Relaxed structures: InPbS

Hydrostatic pressure was applied to InPbS. The atoms and the lattice relaxed at each pressure.

InPbS (R-3m), unstable to distortion according to a learned potential, relaxed in rev-vdW-DF2 (VASP):
{"group": "R-3m", "cell": {"a": 3.762, "c": 42.837}, "sites": [["In", "6c", 0, 0, 0.2297], ["Pb", "6c", 0, 0, 0.3007], ["S", "6c", 0, 0, 0.1336]]}

InPbS (R-3m), at 1 GPa, relaxed in rev-vdW-DF2 (VASP):
{"group": "R-3m", "cell": {"a": 3.724, "c": 42.385}, "sites": [["In", "6c", 0, 0, 0.2294], ["Pb", "6c", 0, 0, 0.3006], ["S", "6c", 0, 0, 0.1347]]}

InPbS (R-3m), at 2 GPa, relaxed in rev-vdW-DF2 (VASP):
{"group": "R-3m", "cell": {"a": 3.689, "c": 42.058}, "sites": [["In", "6c", 0, 0, 0.2293], ["Pb", "6c", 0, 0, 0.3005], ["S", "6c", 0, 0, 0.1354]]}

InPbS (R-3m), at 3 GPa, relaxed in rev-vdW-DF2 (VASP):
{"group": "R-3m", "cell": {"a": 3.658, "c": 41.796}, "sites": [["In", "6c", 0, 0, 0.2292], ["Pb", "6c", 0, 0, 0.3004], ["S", "6c", 0, 0, 0.136]]}
